Computed properties of Mg3CdHg2S6 (C2/m)

Mg3CdHg2S6 was built from MgHgS2 (R-3m) by replacing 33.3% of the Hg by Cd in an ordered pattern.

Our DFT code relaxed the cell in PBEsol, with our DFT code's soft PAW datasets, plane waves to 420 eV, Gaussian smearing of 0.02 eV. That geometry also served for the hybrid HSE06 (Quantum ESPRESSO) and r2SCAN (GPAW).

Computing times, on virtual CPUs of a shared AMD EPYC server
Method | k-points | One run
PBEsol (our DFT code) | 4×4×4 | 25 s on 1 CPU
r2SCAN (GPAW) | 4×4×4 | not given
HLE17 (VASP) | 4×4×4 | not given
HSE06 (Quantum ESPRESSO) | 2×2×2 | not given
RS-DDH (VASP) | 2×2×2 | not given
One run is the wall time to compute the 12-atom cell from scratch, at fixed geometry with those k-points, plus any analysis of its bands, orbitals and charges, which differs between methods. One run of RS-DDH (VASP) leaves out the run for its permittivity.

The HSE06 k-mesh misses a band edge, which was reached by a step of 0.10 eV along the PBEsol bands. Spin-orbit coupling is left out of the properties listed below, though the crystal holds Hg. The formation energy's elemental references include the S8 molecule.

The crystal is monoclinic (C2/m). Its primitive cell in POSCAR format:
Mg3CdHg2S6
1.0
-5.9021 -3.4075 0.0004
5.9022 -3.4077 -0.0007
1.9668 -1.1355 7.1174
Mg S Cd Hg
3 6 1 2
Direct
0.9963 0.9981 0
0.3371 0.6685 0
0.6667 0.3333 0
0.3319 0.2733 0.1759
0.6667 0.9429 0.176
0.0014 0.608 0.1759
0.6667 0.7238 0.824
0.0014 0.3934 0.8241
0.3319 0.0586 0.8241
0.6667 0.8333 0.5
0.0018 0.5009 0.5
0.3315 0.1658 0.5

At 0 K, PBEsol finds almost no stiffness against one strain.

Property | Method and value
Band gap (eV) | PBEsol gives 1.50, HSE06 gives 2.45, r2SCAN gives 1.93
Formation energy (eV/atom) | PBEsol gives −0.777
Volume per atom (Å³) | PBEsol gives 23.86
Mean static permittivity | PBEsol gives 8.8

In PBEsol the gap is indirect; the valence edge is mainly S p. PBEsol in the program GPAW has no result, as its relaxation didn't settle in 14 steps. r2SCAN in our DFT code has no result, as it relaxes the crystal to another structure.